Crystal record: LaIr3Pt2 (P6/mmm)

LaIr3Pt2 was modelled from LaIr3Ni2 (P6/mmm) by replacing Ni by Pt.

Structure relaxed by r2SCAN in our DFT code. Relaxed separately: PBEsol (our DFT code).

Computing times, on virtual CPUs of a shared AMD EPYC server
Method | k-points | One run
r2SCAN (our DFT code) | 8×8×9 | 34 s on 1 CPU
PBEsol (our DFT code) | 8×8×9 | 22 s on 1 CPU
MS-PBEl (VASP) | 8×8×9 | not given
r2SCAN+rVV10 (VASP) | 8×8×9 | not given
HSE06 (our DFT code) | 7×7×7 | 46 s on 6 CPUs
One run is the wall time to compute the 6-atom cell from scratch, at fixed geometry with those k-points, plus any analysis of its bands, orbitals and charges, which differs between methods.

The plasma energy is the unscreened one, from the bands' slopes on the Fermi surface, which was sampled on a fine grid of its own, and not on the k-mesh. It is not the plasmon's energy, which is shifted by transitions between bands. Among metals that have been measured, Drude fits to optical data mostly come within 10% of such values for simple and noble metals. They are up to about 40% lower for transition metals and their compounds, and lower still for strongly correlated ones. The mean over directions is a root mean square. Spin-orbit coupling can matter with Ir and Pt: in tests on metals with 5d elements, it lowered the plasma energy by 5% typically and 17% at most. The resistivity is only the part that phonons cause in a perfect, ordered crystal, by the Boltzmann equation with harmonic phonons and no thermal expansion. In tests, half of 74 compounds measured 1.1 to 2 times r2SCAN's value, or 1.2 to 2.1 times PBEsol's, in part from their defects. A quarter measured more, carbides often several times as much, and a few about a third less than was computed. Spin-orbit coupling is left out, and can matter with Ir or Pt: in tests with Ta, W, Re, Ir and Pt, leaving it out put the resistivity 4 to 36% low. The mean over directions is the inverse of the mean conductivity, and is near a polycrystal's value.

The crystal is hexagonal (P6/mmm). Its primitive cell in extended XYZ format, in Å:
6
Lattice="5.3626 0 0 -2.6813 4.6441 0 0 0 4.3518" pbc="T T T"
Pt 0 3.096 0
Pt 2.681 1.548 0
La 0 0 0
Ir 2.681 0 2.176
Ir 1.341 2.322 2.176
Ir -1.341 2.322 2.176

Property | r2SCAN | PBEsol
Formation energy (eV/atom) | −0.560 | −0.461
Volume per atom (Å³) | 18.06 | 17.73
Resistivity from phonons at 300 K (mean over directions), in μΩ cm | 30.8 | 29.2
Drude plasma energy (mean over directions), in eV | 4.98 | 4.90

It has no band gap in r2SCAN, and the states at the Fermi level are mainly Ir d. It has none in HSE06 either.

At 0 K, r2SCAN finds no imaginary vibration in a supercell of 72 atoms.